Trigonal Cs3Sr2PbCl9 from first principles

Cs3Sr2PbCl9 was modelled from CsPbBr3 (Pm-3m) by replacing Br by Cl, then replacing 66.7% of the Pb by Sr in an ordered pattern.

Our DFT code relaxed the cell in r2SCAN, with our DFT code's soft PAW datasets, plane waves to 500 eV, Gaussian smearing of 0.02 eV. That geometry also served for the hybrid PBE0 (VASP). A copy was also relaxed with PBEsol (our DFT code).

Computing times, on virtual CPUs of a shared Intel Xeon (Granite Rapids) server
Method | k-points | One run
r2SCAN (our DFT code) | 4×4×3 | 72 s on 1 CPU
r2SCAN (VASP) | 4×4×3 | not given
PBEsol (our DFT code) | 4×4×3 | 33 s on 1 CPU
r2SCAN+D3(BJ) (VASP) | 4×4×3 | not given
PBE0 (VASP) | 2×2×2 | not given
One run is the wall time to compute the 15-atom cell from scratch, at fixed geometry with those k-points, plus any analysis of its bands, orbitals and charges, which differs between methods.

A machine-learned potential finds that this structure, once disturbed, distorts and gains at least 6 meV per atom. Spin-orbit coupling is left out of the properties listed below, though the crystal holds Pb.

The crystal is trigonal (P-3m1). Its primitive cell in extended XYZ format, in Å:
15
Lattice="0 -5.6756 -5.6756 -5.6756 5.6756 0 5.6772 5.6772 -5.6772" pbc="T T T"
Cl -2.833 2.843 -5.667
Cl -2.838 2.838 0
Cl 2.834 2.834 -5.685
Cl -2.838 0 -2.838
Cl 2.834 0.01 -8.51
Cl -2.833 5.667 -2.843
Cl 0 -2.838 -2.838
Cl 0.01 2.834 -8.51
Cl -0.008 2.843 -2.843
Cs 0 0 0
Cs -0.029 5.646 -5.646
Cs 0.031 0.031 -5.707
Sr -2.846 2.829 -2.829
Sr 2.848 2.848 -8.524
Pb 2.839 2.839 -2.839

Property | r2SCAN | PBE0 | PBEsol
Band gap (eV) | 4.98 | 6.22 | 4.33
Formation energy (eV/atom) | −2.336 | n/a | −2.080
Volume per atom (Å³) | 36.58 | n/a | 35.46
Harmonic-mean electron mass (m_e) | 0.759 | n/a | 0.690

In r2SCAN the gap is indirect; the valence edge is mainly Cl p and Pb s.

At 0 K, PBEsol finds it unstable, with imaginary vibration at the zone centre (down to 43i cm⁻¹).